Relaxed structures: In2GaAs3

In In2GaAs3, one As atom in 18 (site 2 of 6) was replaced by Si, P or Sb. All runs used one cell of 36 atoms, in which the atoms and the lattice relaxed.

Si substituting for As (site 2 of 6) in In2GaAs3 (P3m1), 1 in 18, relaxed in PBEsol (VASP):
{"group": "P31m", "cell": {"a": 7.237, "c": 20.874}, "sites": [["As", "1a", 0, 0, 0.4576], ["As", "1a", 0, 0, 0.7853], ["As", "2b", "1/3", "2/3", 0.1308], ["As", "2b", "1/3", "2/3", 0.458], ["As", "2b", "1/3", "2/3", 0.7848], ["As", "3c", 0, 0.3315, 0.9576], ["As", "3c", 0, 0.333, 0.6125], ["As", "3c", 0, 0.3346, 0.3025], ["Ga", "1a", 0, 0, 0.3383], ["Ga", "2b", "1/3", "2/3", 0.3389], ["Ga", "3c", 0, 0.333, 0.4939], ["In", "1a", 0, 0, 0.0077], ["In", "1a", 0, 0, 0.6595], ["In", "2b", "1/3", "2/3", 0.0046], ["In", "2b", "1/3", "2/3", 0.6589], ["In", "3c", 0, 0.3248, 0.1752], ["In", "3c", 0, 0.334, 0.8324], ["Si", "1a", 0, 0, 0.1299]]}

P substituting for As (site 2 of 6) in In2GaAs3 (P3m1), 1 in 18, relaxed in PBEsol (VASP):
{"group": "P31m", "cell": {"a": 7.249, "c": 20.775}, "sites": [["As", "1a", 0, 0, 0.4582], ["As", "1a", 0, 0, 0.7848], ["As", "2b", "1/3", "2/3", 0.1304], ["As", "2b", "1/3", "2/3", 0.4572], ["As", "2b", "1/3", "2/3", 0.7862], ["As", "3c", 0, 0.3311, 0.9587], ["As", "3c", 0, 0.3319, 0.3022], ["As", "3c", 0, 0.3342, 0.6128], ["Ga", "1a", 0, 0, 0.3393], ["Ga", "2b", "1/3", "2/3", 0.3378], ["Ga", "3c", 0, 0.334, 0.494], ["In", "1a", 0, 0, 0.0076], ["In", "1a", 0, 0, 0.6582], ["In", "2b", "1/3", "2/3", 0.0041], ["In", "2b", "1/3", "2/3", 0.6595], ["In", "3c", 0, 0.3257, 0.1749], ["In", "3c", 0, 0.332, 0.8322], ["P", "1a", 0, 0, 0.1304]]}

Sb substituting for As (site 2 of 6) in In2GaAs3 (P3m1), 1 in 18, relaxed in PBEsol (VASP):
{"group": "P31m", "cell": {"a": 7.299, "c": 20.876}, "sites": [["As", "1a", 0, 0, 0.4586], ["As", "1a", 0, 0, 0.7856], ["As", "2b", "1/3", "2/3", 0.1297], ["As", "2b", "1/3", "2/3", 0.4606], ["As", "2b", "1/3", "2/3", 0.7832], ["As", "3c", 0, 0.3318, 0.6127], ["As", "3c", 0, 0.3362, 0.3061], ["As", "3c", 0, 0.3373, 0.9555], ["Ga", "1a", 0, 0, 0.3395], ["Ga", "2b", "1/3", "2/3", 0.3422], ["Ga", "3c", 0, 0.3322, 0.4942], ["In", "1a", 0, 0, 0.6591], ["In", "1a", 0, 0, 0.9964], ["In", "2b", "1/3", "2/3", 0.003], ["In", "2b", "1/3", "2/3", 0.6568], ["In", "3c", 0, 0.3359, 0.829], ["In", "3c", 0, 0.3491, 0.1803], ["Sb", "1a", 0, 0, 0.1295]]}
